Relaxed structures: Ti4CrC2N3

In Ti4CrC2N3, every Ti atom was replaced by Zr or Hf. Each began in the structure of Ti4CrC2N3, and the atoms and the lattice relaxed within its symmetry.

Ti4CrC2N3 (I4mm), spin-polarized, not the ground state, relaxed in r2SCAN (doubtful):
{"group": "I4mm", "cell": {"a": 3.001, "c": 21.234}, "sites": [["C", "2a", 0, 0, 0.5008], ["C", "2a", 0, 0, 0.901], ["Cr", "2a", 0, 0, 0.9987], ["N", "2a", 0, 0, 0.0997], ["N", "2a", 0, 0, 0.2991], ["N", "2a", 0, 0, 0.7004], ["Ti", "2a", 0, 0, 0.1999], ["Ti", "2a", 0, 0, 0.4025], ["Ti", "2a", 0, 0, 0.5957], ["Ti", "2a", 0, 0, 0.8023]]}

Ti4CrC2N3 (I4mm), spin-polarized, not the ground state, relaxed in HSE06 (doubtful):
{"group": "I4mm", "cell": {"a": 2.992, "c": 21.191}, "sites": [["C", "2a", 0, 0, 0.5013], ["C", "2a", 0, 0, 0.9001], ["Cr", "2a", 0, 0, 0.9988], ["N", "2a", 0, 0, 0.1001], ["N", "2a", 0, 0, 0.2992], ["N", "2a", 0, 0, 0.7006], ["Ti", "2a", 0, 0, 0.2004], ["Ti", "2a", 0, 0, 0.4028], ["Ti", "2a", 0, 0, 0.5943], ["Ti", "2a", 0, 0, 0.8024]]}

Ti4CrC2N3 (I4mm), spin-polarized, not the ground state, relaxed in HSEsol (doubtful):
{"group": "I4mm", "cell": {"a": 2.972, "c": 21.036}, "sites": [["C", "2a", 0, 0, 0.5012], ["C", "2a", 0, 0, 0.9003], ["Cr", "2a", 0, 0, 0.9989], ["N", "2a", 0, 0, 0.0999], ["N", "2a", 0, 0, 0.2992], ["N", "2a", 0, 0, 0.7006], ["Ti", "2a", 0, 0, 0.2002], ["Ti", "2a", 0, 0, 0.4028], ["Ti", "2a", 0, 0, 0.5946], ["Ti", "2a", 0, 0, 0.8023]]}

Zr4CrC2N3 (I4mm), spin-polarized, not the ground state, relaxed in r2SCAN (doubtful):
{"group": "I4mm", "cell": {"a": 3.226, "c": 22.929}, "sites": [["C", "2a", 0, 0, 0.5008], ["C", "2a", 0, 0, 0.9028], ["Cr", "2a", 0, 0, 0.9979], ["N", "2a", 0, 0, 0.0975], ["N", "2a", 0, 0, 0.2991], ["N", "2a", 0, 0, 0.7005], ["Zr", "2a", 0, 0, 0.1992], ["Zr", "2a", 0, 0, 0.4057], ["Zr", "2a", 0, 0, 0.5932], ["Zr", "2a", 0, 0, 0.8033]]}

Zr4CrC2N3 (I4mm), spin-polarized, not the ground state, relaxed in HSE06 (doubtful):
{"group": "I4mm", "cell": {"a": 3.212, "c": 22.857}, "sites": [["C", "2a", 0, 0, 0.5009], ["C", "2a", 0, 0, 0.9021], ["Cr", "2a", 0, 0, 0.9985], ["N", "2a", 0, 0, 0.0975], ["N", "2a", 0, 0, 0.2994], ["N", "2a", 0, 0, 0.7002], ["Zr", "2a", 0, 0, 0.1993], ["Zr", "2a", 0, 0, 0.4056], ["Zr", "2a", 0, 0, 0.5936], ["Zr", "2a", 0, 0, 0.8029]]}

Zr4CrC2N3 (I4mm), spin-polarized, not the ground state, relaxed in HSEsol (doubtful):
{"group": "I4mm", "cell": {"a": 3.194, "c": 22.705}, "sites": [["C", "2a", 0, 0, 0.5009], ["C", "2a", 0, 0, 0.9023], ["Cr", "2a", 0, 0, 0.9986], ["N", "2a", 0, 0, 0.0974], ["N", "2a", 0, 0, 0.2994], ["N", "2a", 0, 0, 0.7002], ["Zr", "2a", 0, 0, 0.1991], ["Zr", "2a", 0, 0, 0.4055], ["Zr", "2a", 0, 0, 0.5938], ["Zr", "2a", 0, 0, 0.8029]]}

Hf4CrC2N3 (I4mm), spin-polarized, not the ground state, relaxed in r2SCAN:
{"group": "I4mm", "cell": {"a": 3.185, "c": 22.715}, "sites": [["C", "2a", 0, 0, 0.5006], ["C", "2a", 0, 0, 0.902], ["Cr", "2a", 0, 0, 0.9973], ["Hf", "2a", 0, 0, 0.1994], ["Hf", "2a", 0, 0, 0.4057], ["Hf", "2a", 0, 0, 0.5932], ["Hf", "2a", 0, 0, 0.8036], ["N", "2a", 0, 0, 0.0988], ["N", "2a", 0, 0, 0.2989], ["N", "2a", 0, 0, 0.7006]]}

Hf4CrC2N3 (I4mm), spin-polarized, not the ground state, relaxed in HSE06 (doubtful):
{"group": "I4mm", "cell": {"a": 3.185, "c": 22.708}, "sites": [["C", "2a", 0, 0, 0.5008], ["C", "2a", 0, 0, 0.9015], ["Cr", "2a", 0, 0, 0.9981], ["Hf", "2a", 0, 0, 0.1994], ["Hf", "2a", 0, 0, 0.4056], ["Hf", "2a", 0, 0, 0.5936], ["Hf", "2a", 0, 0, 0.8031], ["N", "2a", 0, 0, 0.0984], ["N", "2a", 0, 0, 0.2992], ["N", "2a", 0, 0, 0.7002]]}

Hf4CrC2N3 (I4mm), spin-polarized, not the ground state, relaxed in HSEsol (doubtful):
{"group": "I4mm", "cell": {"a": 3.164, "c": 22.537}, "sites": [["C", "2a", 0, 0, 0.5008], ["C", "2a", 0, 0, 0.9018], ["Cr", "2a", 0, 0, 0.9983], ["Hf", "2a", 0, 0, 0.1993], ["Hf", "2a", 0, 0, 0.4055], ["Hf", "2a", 0, 0, 0.5938], ["Hf", "2a", 0, 0, 0.8031], ["N", "2a", 0, 0, 0.0982], ["N", "2a", 0, 0, 0.2992], ["N", "2a", 0, 0, 0.7002]]}

Hf4CrC2N3 (I4mm), held on the lattice of Ti4CrC2N3, spin-polarized, relaxed in PBEsol:
{"group": "I4mm", "cell": {"a": 2.963, "c": 20.992}, "sites": [["C", "2a", 0, 0, 0.5001], ["C", "2a", 0, 0, 0.9052], ["Cr", "2a", 0, 0, 0.9988], ["Hf", "2a", 0, 0, 0.1982], ["Hf", "2a", 0, 0, 0.4034], ["Hf", "2a", 0, 0, 0.5965], ["Hf", "2a", 0, 0, 0.8026], ["N", "2a", 0, 0, 0.0957], ["N", "2a", 0, 0, 0.2996], ["N", "2a", 0, 0, 0.7001]]}

Hf4CrC2N3 (I4mm), held on the lattice of Ti4CrC2N3, spin-polarized, relaxed in r2SCAN (doubtful):
{"group": "I4mm", "cell": {"a": 3.001, "c": 21.235}, "sites": [["C", "2a", 0, 0, 0.5005], ["C", "2a", 0, 0, 0.9036], ["Cr", "2a", 0, 0, 0.9988], ["Hf", "2a", 0, 0, 0.1984], ["Hf", "2a", 0, 0, 0.4042], ["Hf", "2a", 0, 0, 0.5955], ["Hf", "2a", 0, 0, 0.8029], ["N", "2a", 0, 0, 0.0966], ["N", "2a", 0, 0, 0.2993], ["N", "2a", 0, 0, 0.7002]]}

Hf4CrC2N3 (I4mm), held on the lattice of Ti4CrC2N3, spin-polarized, relaxed in HSE06 (doubtful):
{"group": "I4mm", "cell": {"a": 2.992, "c": 21.192}, "sites": [["C", "2a", 0, 0, 0.5006], ["C", "2a", 0, 0, 0.9027], ["Cr", "2a", 0, 0, 0.9992], ["Hf", "2a", 0, 0, 0.1985], ["Hf", "2a", 0, 0, 0.4047], ["Hf", "2a", 0, 0, 0.5951], ["Hf", "2a", 0, 0, 0.8028], ["N", "2a", 0, 0, 0.097], ["N", "2a", 0, 0, 0.2993], ["N", "2a", 0, 0, 0.7001]]}

Hf4CrC2N3 (I4mm), held on the lattice of Ti4CrC2N3, spin-polarized, relaxed in HSEsol (doubtful):
{"group": "I4mm", "cell": {"a": 2.972, "c": 21.037}, "sites": [["C", "2a", 0, 0, 0.5006], ["C", "2a", 0, 0, 0.9031], ["Cr", "2a", 0, 0, 0.9992], ["Hf", "2a", 0, 0, 0.1984], ["Hf", "2a", 0, 0, 0.4045], ["Hf", "2a", 0, 0, 0.5953], ["Hf", "2a", 0, 0, 0.8028], ["N", "2a", 0, 0, 0.0967], ["N", "2a", 0, 0, 0.2993], ["N", "2a", 0, 0, 0.7001]]}
